Relaxed structures: Zr3Pd5

In Zr3Pd5, one Pd atom in 20 (site 2 of 3) was replaced by Cd or Au. All runs used one cell of 32 atoms, in which the atoms and the lattice relaxed.

Zr3Pd5 (P4/mmm), relaxed in HSE06:
{"group": "P4/mmm", "cell": {"a": 3.456, "c": 11.715}, "sites": [["Pd", "1b", 0, 0, 0.5], ["Pd", "2g", 0, 0, 0.2522], ["Pd", "2h", 0.5, 0.5, 0.1208], ["Zr", "1a", 0, 0, 0], ["Zr", "2h", 0.5, 0.5, 0.3593]]}

Zr3Pd5 (P4/mmm), relaxed in HISS:
{"group": "P4/mmm", "cell": {"a": 3.45, "c": 11.738}, "sites": [["Pd", "1b", 0, 0, 0.5], ["Pd", "2g", 0, 0, 0.2522], ["Pd", "2h", 0.5, 0.5, 0.1206], ["Zr", "1a", 0, 0, 0], ["Zr", "2h", 0.5, 0.5, 0.359]]}

Cd substituting for Pd (site 2 of 3) in Zr3Pd5 (P4/mmm), 1 in 20, relaxed in r2SCAN:
{"group": "I4mm", "cell": {"a": 6.937, "c": 23.564}, "sites": [["Cd", "2a", 0, 0, 0.1168], ["Pd", "2a", 0, 0, 0.2435], ["Pd", "2a", 0, 0, 0.3732], ["Pd", "2a", 0, 0, 0.6247], ["Pd", "2a", 0, 0, 0.7499], ["Pd", "2a", 0, 0, 0.8737], ["Pd", "4b", 0, 0.5, 0.1276], ["Pd", "4b", 0, 0.5, 0.2517], ["Pd", "4b", 0, 0.5, 0.375], ["Pd", "8c", 0.2476, 0.2476, 0.4396], ["Pd", "8c", 0.2489, 0.2489, 0.0607], ["Zr", "2a", 0, 0, 0.4999], ["Zr", "2a", 0, 0, 0.9935], ["Zr", "4b", 0, 0.5, 0.0009], ["Zr", "8c", 0.2438, 0.2438, 0.6824], ["Zr", "8c", 0.2492, 0.2492, 0.3209]]}

Cd substituting for Pd (site 2 of 3) in Zr3Pd5 (P4/mmm), 1 in 20, relaxed in PBEsol:
{"group": "I4mm", "cell": {"a": 6.888, "c": 23.308}, "sites": [["Cd", "2a", 0, 0, 0.1174], ["Pd", "2a", 0, 0, 0.2447], ["Pd", "2a", 0, 0, 0.3734], ["Pd", "2a", 0, 0, 0.6246], ["Pd", "2a", 0, 0, 0.75], ["Pd", "2a", 0, 0, 0.8738], ["Pd", "4b", 0, 0.5, 0.1274], ["Pd", "4b", 0, 0.5, 0.2514], ["Pd", "4b", 0, 0.5, 0.3749], ["Pd", "8c", 0.2477, 0.2477, 0.4393], ["Pd", "8c", 0.2492, 0.2492, 0.0609], ["Zr", "2a", 0, 0, 0.4999], ["Zr", "2a", 0, 0, 0.9938], ["Zr", "4b", 0, 0.5, 0.0008], ["Zr", "8c", 0.2438, 0.2438, 0.6825], ["Zr", "8c", 0.2492, 0.2492, 0.3206]]}

Cd substituting for Pd (site 2 of 3) in Zr3Pd5 (P4/mmm), 1 in 20, relaxed in HSE06:
{"group": "I4mm", "cell": {"a": 6.928, "c": 23.546}, "sites": [["Cd", "2a", 0, 0, 0.1168], ["Pd", "2a", 0, 0, 0.2435], ["Pd", "2a", 0, 0, 0.373], ["Pd", "2a", 0, 0, 0.6251], ["Pd", "2a", 0, 0, 0.7497], ["Pd", "2a", 0, 0, 0.8735], ["Pd", "4b", 0, 0.5, 0.1279], ["Pd", "4b", 0, 0.5, 0.2516], ["Pd", "4b", 0, 0.5, 0.3746], ["Pd", "8c", 0.2477, 0.2477, 0.4398], ["Pd", "8c", 0.249, 0.249, 0.0606], ["Zr", "2a", 0, 0, 0.4999], ["Zr", "2a", 0, 0, 0.9933], ["Zr", "4b", 0, 0.5, 0.0009], ["Zr", "8c", 0.2436, 0.2436, 0.6821], ["Zr", "8c", 0.2493, 0.2493, 0.3213]]}

Cd substituting for Pd (site 2 of 3) in Zr3Pd5 (P4/mmm), 1 in 20, relaxed in HISS:
{"group": "I4mm", "cell": {"a": 6.915, "c": 23.582}, "sites": [["Cd", "2a", 0, 0, 0.1167], ["Pd", "2a", 0, 0, 0.2433], ["Pd", "2a", 0, 0, 0.373], ["Pd", "2a", 0, 0, 0.6251], ["Pd", "2a", 0, 0, 0.7498], ["Pd", "2a", 0, 0, 0.8735], ["Pd", "4b", 0, 0.5, 0.1279], ["Pd", "4b", 0, 0.5, 0.2516], ["Pd", "4b", 0, 0.5, 0.3746], ["Pd", "8c", 0.2477, 0.2477, 0.4399], ["Pd", "8c", 0.2485, 0.2485, 0.0605], ["Zr", "2a", 0, 0, 0.5], ["Zr", "2a", 0, 0, 0.9933], ["Zr", "4b", 0, 0.5, 0.001], ["Zr", "8c", 0.2437, 0.2437, 0.682], ["Zr", "8c", 0.2494, 0.2494, 0.3214]]}

Au substituting for Pd (site 2 of 3) in Zr3Pd5 (P4/mmm), 1 in 20, relaxed in r2SCAN:
{"group": "I4mm", "cell": {"a": 6.937, "c": 23.458}, "sites": [["Au", "2a", 0, 0, 0.1225], ["Pd", "2a", 0, 0, 0.2494], ["Pd", "2a", 0, 0, 0.3742], ["Pd", "2a", 0, 0, 0.6258], ["Pd", "2a", 0, 0, 0.75], ["Pd", "2a", 0, 0, 0.8739], ["Pd", "4b", 0, 0.5, 0.1264], ["Pd", "4b", 0, 0.5, 0.2502], ["Pd", "4b", 0, 0.5, 0.3743], ["Pd", "8c", 0.2482, 0.2482, 0.5605], ["Pd", "8c", 0.25, 0.25, 0.9395], ["Zr", "2a", 0, 0, 0.4997], ["Zr", "2a", 0, 0, 0.9987], ["Zr", "4b", 0, 0.5, 0.5], ["Zr", "8c", 0.2471, 0.2471, 0.6808], ["Zr", "8c", 0.2497, 0.2497, 0.3203]]}

Au substituting for Pd (site 2 of 3) in Zr3Pd5 (P4/mmm), 1 in 20, relaxed in PBEsol:
{"group": "I4mm", "cell": {"a": 6.887, "c": 23.217}, "sites": [["Au", "2a", 0, 0, 0.1225], ["Pd", "2a", 0, 0, 0.2494], ["Pd", "2a", 0, 0, 0.3742], ["Pd", "2a", 0, 0, 0.6257], ["Pd", "2a", 0, 0, 0.7501], ["Pd", "2a", 0, 0, 0.874], ["Pd", "4b", 0, 0.5, 0.1263], ["Pd", "4b", 0, 0.5, 0.2502], ["Pd", "4b", 0, 0.5, 0.3744], ["Pd", "8c", 0.2483, 0.2483, 0.5607], ["Pd", "8c", 0.25, 0.25, 0.4392], ["Zr", "2a", 0, 0, 0.4997], ["Zr", "2a", 0, 0, 0.9986], ["Zr", "4b", 0, 0.5, 0.5], ["Zr", "8c", 0.2472, 0.2472, 0.681], ["Zr", "8c", 0.2497, 0.2497, 0.3201]]}

Au substituting for Pd (site 2 of 3) in Zr3Pd5 (P4/mmm), 1 in 20, relaxed in HSE06:
{"group": "I4mm", "cell": {"a": 6.925, "c": 23.447}, "sites": [["Au", "2a", 0, 0, 0.1225], ["Pd", "2a", 0, 0, 0.249], ["Pd", "2a", 0, 0, 0.3739], ["Pd", "2a", 0, 0, 0.626], ["Pd", "2a", 0, 0, 0.7499], ["Pd", "2a", 0, 0, 0.8736], ["Pd", "4b", 0, 0.5, 0.1267], ["Pd", "4b", 0, 0.5, 0.2503], ["Pd", "4b", 0, 0.5, 0.374], ["Pd", "8c", 0.2486, 0.2486, 0.5604], ["Pd", "8c", 0.2499, 0.2499, 0.4396], ["Zr", "2a", 0, 0, 0.4997], ["Zr", "2a", 0, 0, 0.9986], ["Zr", "4b", 0, 0.5, 0.0001], ["Zr", "8c", 0.247, 0.247, 0.6805], ["Zr", "8c", 0.2496, 0.2496, 0.3207]]}

Au substituting for Pd (site 2 of 3) in Zr3Pd5 (P4/mmm), 1 in 20, relaxed in HISS:
{"group": "I4mm", "cell": {"a": 6.913, "c": 23.486}, "sites": [["Au", "2a", 0, 0, 0.1225], ["Pd", "2a", 0, 0, 0.2489], ["Pd", "2a", 0, 0, 0.3739], ["Pd", "2a", 0, 0, 0.6259], ["Pd", "2a", 0, 0, 0.7499], ["Pd", "2a", 0, 0, 0.8737], ["Pd", "4b", 0, 0.5, 0.1267], ["Pd", "4b", 0, 0.5, 0.2503], ["Pd", "4b", 0, 0.5, 0.374], ["Pd", "8c", 0.249, 0.249, 0.5603], ["Pd", "8c", 0.2499, 0.2499, 0.4397], ["Zr", "2a", 0, 0, 0.4997], ["Zr", "2a", 0, 0, 0.9987], ["Zr", "4b", 0, 0.5, 0.0001], ["Zr", "8c", 0.247, 0.247, 0.6803], ["Zr", "8c", 0.2496, 0.2496, 0.3208]]}
